Relaxed structures: SrTaNO2

One point defect at a time was put into SrTaNO2: Sr vacancy; Ta vacancy. The perfect cell has 30 atoms. Its lattice was held, and the atoms relaxed.

SrTaNO2 (P4mm), relaxed in PBEsol:
{"group": "P4mm", "cell": {"a": 3.967, "c": 4.212}, "sites": [["N", "1a", 0, 0, 0.0557], ["O", "2c", 0, 0.5, 0.5631], ["Sr", "1b", 0.5, 0.5, 0.9958], ["Ta", "1a", 0, 0, 0.501]]}

A neutral Sr vacancy in SrTaNO2 (P4mm), 30-atom cell, spin-polarized, relaxed in PBEsol:
29
Lattice="-3.9674 3.9674 4.2116 -3.9674 -3.9674 4.2116 3.9674 0 8.4231" pbc="T T T"
N -1.907 -1.877 3.983
N -1.907 1.877 3.983
Sr 0.027 0 4.22
O -3.961 -1.781 6.1
O -1.829 0 6.104
O 1.914 0 6.1
O -3.961 1.781 6.1
Ta -2 -2 6.247
Ta -2 2 6.247
N -1.966 -2.02 8.16
N -1.966 2.02 8.16
Sr -3.985 0 8.371
Sr 0.004 0 8.401
O -3.957 -1.936 10.245
O -2 0 10.2
O -3.957 1.936 10.245
O -0.011 -1.885 10.3
O -5.943 0 10.261
O 2.004 0 10.298
O -0.011 1.885 10.3
Ta -1.979 -1.977 10.549
Ta -1.979 1.977 10.549
N -2.081 -1.866 12.424
N -2.081 1.866 12.424
Sr 0.007 0 12.588
Sr -4.001 0 12.674
O -2.065 0 14.559
Ta -1.976 -1.986 14.712
Ta -1.976 1.986 14.712

A neutral Ta vacancy in SrTaNO2 (P4mm), 30-atom cell, spin-polarized, relaxed in PBEsol:
29
Lattice="-3.9674 3.9674 4.2116 -3.9674 -3.9674 4.2116 3.9674 0 8.4231" pbc="T T T"
Ta -2.028 1.984 2.187
N -2.14 -1.984 3.824
N -2.128 1.984 4.112
Sr -0.139 -0.198 4.365
Sr -3.87 -3.797 4.533
Sr -3.87 -0.171 4.533
O 2.044 0.017 5.902
O -4.126 -1.984 6.221
O -4.011 1.984 6.186
Ta -2.006 1.984 6.192
O -1.894 0.084 6.413
N -2.185 -1.984 7.957
Sr -0.012 0.001 8.22
N -2.012 1.984 8.237
Sr -4.106 0.198 8.577
O -0.033 -1.984 9.86
O 0.045 1.984 9.971
O -1.923 -0.017 10.113
O -3.895 -1.984 10.216
O 1.903 0.015 10.247
O -3.786 1.984 10.385
Ta -1.921 -1.984 10.493
Ta -1.888 1.984 10.501
O -5.861 -0.084 10.624
N -1.82 -1.984 12.321
Sr -3.98 -0.001 12.432
N -1.745 1.984 12.398
O -2.064 -0.015 14.458
Ta -2.044 1.984 14.597
